Y2Cl2IBr3 (P1)

Y2Cl2IBr3 was built from YClBr2 (C2/m) by replacing 25% of the Br by I in an ordered pattern.

How was it computed?
We optimised the atoms and lattice with plane-wave HSE06+D3 in VASP. For comparison we relaxed it with r2SCAN+D3(BJ) (our DFT code) and the machine-learned potential PET-OMat-S+D3(BJ).

Computing times, on virtual CPUs of a shared AMD EPYC server
Method | k-points | One run
HSE06+D3 (VASP) | 2×2×2 | not given
r2SCAN+D3(BJ) (our DFT code) | 5×5×4 | 2 min on 1 CPU
SCAN (VASP) | 5×5×4 | not given
HISS (our DFT code) | 3×3×2 | 71 s on 1 CPU
PET-OMat-S+D3(BJ) | n/a | under 1 s on 1 CPU
One run is the wall time to compute the 8-atom cell from scratch, at fixed geometry with those k-points, plus any analysis of its bands, orbitals and charges, which differs between methods. Semilocal runs correct the energies, forces and stresses of HSE06+D3 (VASP) for a coarse k-mesh, and a single run's time leaves them out.

Spin-orbit coupling is left out of the properties listed below, though the crystal holds I. The formation energy's elemental references include the Br2 molecule and the I2 molecule. HSE06+D3 (VASP): In tests on layered crystals, this functional mostly had a layer's own lattice within 1%, but put the layers 2 to 3% too far apart. The HSE06+D3 k-mesh is coarse, which can put its gap about 0.1 eV off.

Where are the atoms?
Triclinic, P1 (No. 1), with a = 6.996 Å, b = 7.125 Å, c = 7.147 Å, α = 99.7°, β = 118.3°, γ = 98.7°
Cl (0.808, 0.777, 0.808), (0.198, 0.212, 0.193)
I (0.914, 0.260, 0.582)
Br (0.074, 0.770, 0.427), (0.426, 0.758, 0.062), (0.576, 0.231, 0.931)
Y (0.167, 0.995, 0.836), (0.837, 0.996, 0.161)

Y has 3 Br at 2.79 to 2.80, 2 Cl at 2.64 and 1 I at 3.02 Å.

What does the calculation predict?
Property | HSE06+D3 | r2SCAN+D3(BJ) | PET-OMat-S+D3(BJ)
Band gap (eV) | 4.67 | 3.82 | n/a
Formation energy (eV/atom) | n/a | −2.391 | −2.250
Volume per atom (Å³) | 37.26 | 35.72 | 35.05
Bulk modulus (GPa) | n/a | n/a | 10
Shear modulus (GPa) | n/a | n/a | 5

In HSE06+D3 the gap is nearly direct; the valence edge is mainly I p and Br p; the conduction edge is mainly Y d.

What is known of its stability?
At 0 K, HSE06+D3 finds no imaginary vibration at the zone centre.